Crystal record: CaB2I8 (P-3m1)

CaB2I8 was modelled from MgB2Br8 (P-3m1; itself made from MgAl2H8 by substitution) by replacing Br by I, then replacing Mg by Ca.

Structure relaxed by PBE+D3(BJ) in the program VASP. Also run on that structure: the hybrid HSE06@PBE (GPAW).

Computing times, on virtual CPUs of a shared server
Method | k-points | One run
PBE+D3(BJ) (VASP) | 4×4×3 | not given
HSE06@PBE (GPAW) | 2×2×2 | 51 s on 4 CPUs
One run is the wall time to compute the 11-atom cell from scratch, at fixed geometry with those k-points, plus any analysis of its bands, orbitals and charges, which differs between methods.

A machine-learned potential finds that this structure, once disturbed, distorts and gains at least 155 meV per atom. Spin-orbit coupling is left out of the properties listed below, though the crystal holds I. The formation energy's elemental references include the I2 molecule.

The crystal is trigonal (P-3m1). Its primitive cell in POSCAR format:
CaB2I8
1.0
7.6951 0 0
-3.8475 6.6642 0
0 0 8.9119
B Ca I
2 1 8
Direct
0.3333 0.6667 0.6825
0.6667 0.3333 0.3175
0 0 0
0.8296 0.1704 0.2419
0.8296 0.6592 0.2419
0.3408 0.1704 0.2419
0.3333 0.6667 0.4372
0.6667 0.3333 0.5628
0.1704 0.8296 0.7581
0.1704 0.3408 0.7581
0.6592 0.8296 0.7581

Ca has 6 I at 3.13 Å; B has 4 I at 2.19 to 2.27 Å.

Property | PBE+D3(BJ) | HSE06@PBE
Band gap (eV) | 1.32 | 2.28
Formation energy (eV/atom) | −0.579 | n/a
Volume per atom (Å³) | 41.55 | n/a
Harmonic-mean electron mass (m_e) | 0.378 | n/a
Harmonic-mean hole mass (m_e) | 1.05 | n/a

In PBE+D3(BJ) the gap is indirect; the valence edge is mainly I p. The machine-learned potential SevenNet-l3i5+D3(BJ) has no result, as it relaxes the crystal to another structure.